Trigonal Ag7Ni2Sn3 from first principles

Ag7Ni2Sn3 was modelled from Ag7Cu2Sn3 (P3m1; itself made from Ag3Sn by substitution) by replacing Cu by Ni.

How was it computed?
Structure relaxed by PBEsol in the program VASP. Also run on that structure: r2SCAN (VASP). Relaxed separately: the machine-learned potential PET-OMat-S.

Computing times, on virtual CPUs of a shared Intel Xeon server
Method | k-points | One run
PBEsol (VASP) | 12×12×1 | 4.3 min on 6 CPUs
r2SCAN (VASP) | 12×12×1 | 73 min on 4 CPUs
PET-OMat-S | n/a | under 1 s on 1 CPU
One run is the wall time to compute the 12-atom cell from scratch, at fixed geometry with those k-points, plus any analysis of its bands, orbitals and charges, which differs between methods.

A machine-learned potential finds that this structure, once disturbed, distorts and gains at least 61 meV per atom. The density of states is a broadened average over interpolated bands, and can be 20% or more from the value at the Fermi level itself. The spins were started parallel, and another order may lie lower.

What does the calculation predict?
Method | Formation energy (eV/atom) | Spin moment per atom (μB) | Volume per atom (Å³) | Density of states within 0.4 eV of E_F (states/eV per atom)
PBEsol | 0.170 | 0.02 | 17.67 | 0.57
PET-OMat-S | 0.160 | n/a | 18.77 | n/a
r2SCAN | n/a | 0.03 | n/a | 0.51

It has no band gap in PBEsol.

What is known of its stability?
At 0 K, PET-OMat-S finds it unstable, with imaginary vibration in a supercell of 48 atoms (down to 86i cm⁻¹). In PBEsol it is unstable against its elements.

Where are the atoms?
data_Ag7Ni2Sn3
_symmetry_space_group_name_H-M 'P3m1'
_symmetry_Int_Tables_number 156
_cell_length_a 3.016
_cell_length_b 3.016
_cell_length_c 26.908
_cell_angle_alpha 90
_cell_angle_beta 90
_cell_angle_gamma 120
loop_
_atom_site_label
_atom_site_fract_x
_atom_site_fract_y
_atom_site_fract_z
Ni1 0.3333 0.6667 0.1646
Ni2 0 0 0.7488
Ag1 0 0 0.0913
Ag2 0 0 0.2378
Ag3 0.3333 0.6667 0.506
Ag4 0 0 0.4224
Ag5 0 0 0.5899
Ag6 0.3333 0.6667 0.8233
Ag7 0 0 0.907
Sn1 0.3333 0.6667 0.9989
Sn2 0.3333 0.6667 0.3301
Sn3 0.3333 0.6667 0.6798